Crystal record: ZrPtP2I2 (Pm)

This crystal was built from ZrPtP2Cl2 (Pm; itself made from PtSe2 by substitution) by replacing Cl by I.

The geometry is from PBE+D3(BJ) (VASP, 520 eV cutoff) under symmetry constraints. Single-point runs followed with r2SCAN+rVV10 (VASP).

Computing times, on virtual CPUs of a shared server
Method | k-points | One run
PBE+D3(BJ) (VASP) | 4×7×6 | 1.7 min on 1 CPU
r2SCAN+rVV10 (VASP) | 4×7×6 | 2.7 min on 2 CPUs
One run is the wall time to compute the 6-atom cell from scratch, at fixed geometry with those k-points, plus any analysis of its bands, orbitals and charges, which differs between methods.

The cell's proportions changed by 23% as it relaxed. A machine-learned potential finds that this structure, once disturbed, distorts and gains at least 135 meV per atom. Spin-orbit coupling is left out of the properties listed below, though the crystal holds I and Pt. The formation energy's elemental references include the I2 molecule and orthorhombic P.

data_ZrPtP2I2
_symmetry_space_group_name_H-M 'Pm'
_symmetry_Int_Tables_number 6
_cell_length_a 4.245
_cell_length_b 4.049
_cell_length_c 8.144
_cell_angle_alpha 90
_cell_angle_beta 92.4
_cell_angle_gamma 90
loop_
_atom_site_label
_atom_site_fract_x
_atom_site_fract_y
_atom_site_fract_z
P1 0.0833 0.5 0.3001
P2 0.2495 0 0.1628
I1 0.6649 0 0.5844
I2 0.185 0.5 0.816
Zr1 0.7233 0 0.9538
Pt1 0.594 0.5 0.183

Property | PBE+D3(BJ) | r2SCAN+rVV10
Band gap (eV) | 0.00 | 0.10
Formation energy (eV/atom) | −0.578 | n/a
Volume per atom (Å³) | 23.31 | n/a

It has no band gap in PBE+D3(BJ). The machine-learned potential SevenNet-l3i5+D3(BJ) has no result, as it relaxes the crystal to another structure.